Relaxed structures: CO2

The crystal structure of CO2 was changed from P42/mnm to Cmce, Pbcn or P41212. The composition was held, and the atoms and the lattice relaxed within each structure's symmetry.

CO2 (P42/mnm), started as P42/mnm, relaxed in LDA (CP2K):
{"group": "P4_2/mnm", "cell": {"a": 4.104, "c": 4.396}, "sites": [["C", "2a", 0, 0, 0], ["O", "4f", 0.2009, 0.2009, 0]]}

CO2 (Pbcn), relaxed in LDA (CP2K):
{"group": "Pbcn", "cell": {"a": 4.609, "b": 6.016, "c": 5.455}, "sites": [["C", "4c", 0, 0.3557, 0.75], ["O", "8d", 0.2103, 0.3568, 0.869]]}
